Crystal record: Mg3Zn2CdCl6 (C2/m)

This crystal was built from MgHgCl2 (C2/m) by replacing Hg by Cd, then replacing 66.7% of the Cd by Zn in an ordered pattern.

Our DFT code relaxed the cell in HSE06, with our DFT code's soft PAW datasets, plane waves to 420 eV, Gaussian smearing of 0.02 eV. A copy was also relaxed with r2SCAN (our DFT code) and the machine-learned potential PET-OMat-S.

Computing times, on virtual CPUs of a shared AMD EPYC server
Method | k-points | One run
HSE06 (our DFT code) | 5×5×3 | 74 s on 4 CPUs
HSE06 (VASP) | 3×3×2 | not given
r2SCAN (our DFT code) | 5×5×3 | 82 s on 1 CPU
HSE03 (VASP) | 3×3×2 | not given
PET-OMat-S | n/a | under 1 s on 1 CPU
One run is the wall time to compute the 12-atom cell from scratch, at fixed geometry with those k-points, plus any analysis of its bands, orbitals and charges, which differs between methods. Semilocal runs correct the energies, forces and stresses of HSE06 (VASP) for a coarse k-mesh, and a single run's time leaves them out.

A machine-learned potential finds that this structure, once disturbed, distorts and gains at least 35 meV per atom.

Band gap (eV): HSE06 gives 0.76, r2SCAN gives 0.41
Formation energy (eV/atom): HSE06 gives −1.297, r2SCAN gives −1.368, PET-OMat-S gives −1.345
Volume per atom (Å³): HSE06 gives 29.79, r2SCAN gives 26.83, PET-OMat-S gives 29.67
Harmonic-mean electron mass (m_e): r2SCAN gives 0.144
Harmonic-mean hole mass (m_e): r2SCAN gives 0.36

In HSE06 the gap is indirect; the valence edge is mainly Cd s and Zn s. rVV10 in the program VASP disagrees on the harmonic-mean electron mass, giving 0.243 m_e.

At 0 K, PBEsol in our DFT code finds it unstable, with imaginary vibration at the zone centre (down to 45i cm⁻¹).

{"space_group": "C2/m (No. 12)", "abc_angstrom": [6.233, 10.92, 10.693], "angles": [90, 100.71, 90], "sites": [["Mg", "4g", 0, 0.3335, 0], ["Mg", "2a", 0, 0, 0], ["Cl", "8j", 0.208, 0.1667, 0.1305], ["Cl", "4i", 0.7081, 0, 0.1304], ["Zn", "4h", 0, 0.2113, 0.5], ["Cd", "2d", 0, 0.5, 0.5]]}

Mg has 6 Cl at 2.49 to 2.50 Å.